Relaxed structures: Nb2Ni3Si

One point defect at a time was put into Nb2Ni3Si: Si-on-Ni antisite; Nb vacancy; Ni-on-Nb antisite. The perfect cell has 24 atoms. Its lattice was held, and the atoms relaxed.

Nb2Ni3Si (R-3m), relaxed in r2SCAN (VASP):
{"group": "R-3m", "cell": {"a": 4.804, "c": 11.535}, "sites": [["Nb", "6c", 0, 0, 0.3747], ["Ni", "9d", 0, 0.5, 0.5], ["Si", "3a", 0, 0, 0]]}

Nb2Ni3Si (R-3m), relaxed in PBEsol (VASP):
{"group": "R-3m", "cell": {"a": 4.784, "c": 11.477}, "sites": [["Nb", "6c", 0, 0, 0.3747], ["Ni", "9d", 0, 0.5, 0.5], ["Si", "3a", 0, 0, 0]]}

A neutral Si-on-Ni antisite in Nb2Ni3Si (R-3m), 24-atom cell, relaxed in r2SCAN (VASP):
{"group": "C2/m", "cell": {"a": 9.482, "b": 9.608, "c": 6.749, "beta": 91.08}, "sites": [["Nb", "4i", 0.1255, 0.5, 0.3754], ["Nb", "4i", 0.1263, 0, 0.3754], ["Nb", "8j", 0.1268, 0.2484, 0.1274], ["Ni", "2b", 0, 0.5, 0], ["Ni", "4f", 0.25, 0.25, 0.5], ["Ni", "8j", 0.1232, 0.3743, 0.7478], ["Ni", "8j", 0.1245, 0.1241, 0.7558], ["Si", "2a", 0, 0, 0], ["Si", "4h", 0, 0.2474, 0.5], ["Si", "4i", 0.2409, 0.5, 0.9991]]}

A neutral Si-on-Ni antisite in Nb2Ni3Si (R-3m), 24-atom cell, relaxed in PBEsol (VASP):
{"group": "C2/m", "cell": {"a": 9.437, "b": 9.568, "c": 6.719, "beta": 91.12}, "sites": [["Nb", "4i", 0.1252, 0.5, 0.3755], ["Nb", "4i", 0.1266, 0, 0.376], ["Nb", "8j", 0.127, 0.2486, 0.1276], ["Ni", "2b", 0, 0.5, 0], ["Ni", "4f", 0.25, 0.25, 0.5], ["Ni", "8j", 0.1233, 0.3743, 0.7479], ["Ni", "8j", 0.1246, 0.1242, 0.7554], ["Si", "2a", 0, 0, 0], ["Si", "4h", 0, 0.2474, 0.5], ["Si", "4i", 0.2407, 0.5, 0.9995]]}

A neutral Nb vacancy in Nb2Ni3Si (R-3m), 24-atom cell, relaxed in r2SCAN (VASP):
{"group": "R3m", "cell": {"a": 9.608, "c": 11.535}, "sites": [["Nb", "3a", 0, 0, 0.6065], ["Nb", "9b", 0.0067, 0.5034, 0.3752], ["Nb", "9b", 0.1771, 0.3541, 0.9621], ["Ni", "9b", 0.0829, 0.1657, 0.1672], ["Ni", "9b", 0.1659, 0.083, 0.8348], ["Ni", "18c", 0.0004, 0.2509, 0.4998], ["Si", "3a", 0, 0, 0.9997], ["Si", "9b", 0.1686, 0.3372, 0.3341]]}

A neutral Nb vacancy in Nb2Ni3Si (R-3m), 24-atom cell, relaxed in PBEsol (VASP):
{"group": "R3m", "cell": {"a": 9.568, "c": 11.477}, "sites": [["Nb", "3a", 0, 0, 0.6066], ["Nb", "9b", 0.0064, 0.5032, 0.3751], ["Nb", "9b", 0.1762, 0.3524, 0.962], ["Ni", "9b", 0.0829, 0.1658, 0.1671], ["Ni", "9b", 0.166, 0.083, 0.8345], ["Ni", "18c", 0.0004, 0.2511, 0.5], ["Si", "3a", 0, 0, 0.9997], ["Si", "9b", 0.1682, 0.3365, 0.3342]]}

A neutral Ni-on-Nb antisite in Nb2Ni3Si (R-3m), 24-atom cell, relaxed in r2SCAN (VASP):
{"group": "R3m", "cell": {"a": 9.608, "c": 11.535}, "sites": [["Nb", "3a", 0, 0, 0.614], ["Nb", "9b", 0.0052, 0.5026, 0.3755], ["Nb", "9b", 0.1736, 0.3472, 0.9613], ["Ni", "3a", 0, 0, 0.371], ["Ni", "9b", 0.0827, 0.1653, 0.1688], ["Ni", "9b", 0.1669, 0.0834, 0.8342], ["Ni", "18c", 0.0846, 0.4179, 0.1657], ["Si", "3a", 0, 0, 0.9994], ["Si", "9b", 0.1677, 0.3353, 0.3342]]}

A neutral Ni-on-Nb antisite in Nb2Ni3Si (R-3m), 24-atom cell, relaxed in PBEsol (VASP):
{"group": "R3m", "cell": {"a": 9.568, "c": 11.477}, "sites": [["Nb", "3a", 0, 0, 0.614], ["Nb", "9b", 0.005, 0.5025, 0.3753], ["Nb", "9b", 0.1732, 0.3463, 0.9613], ["Ni", "3a", 0, 0, 0.3717], ["Ni", "9b", 0.0827, 0.1654, 0.1686], ["Ni", "9b", 0.1669, 0.0834, 0.834], ["Ni", "18c", 0.0843, 0.4175, 0.1658], ["Si", "3a", 0, 0, 0.9994], ["Si", "9b", 0.1674, 0.3347, 0.3342]]}
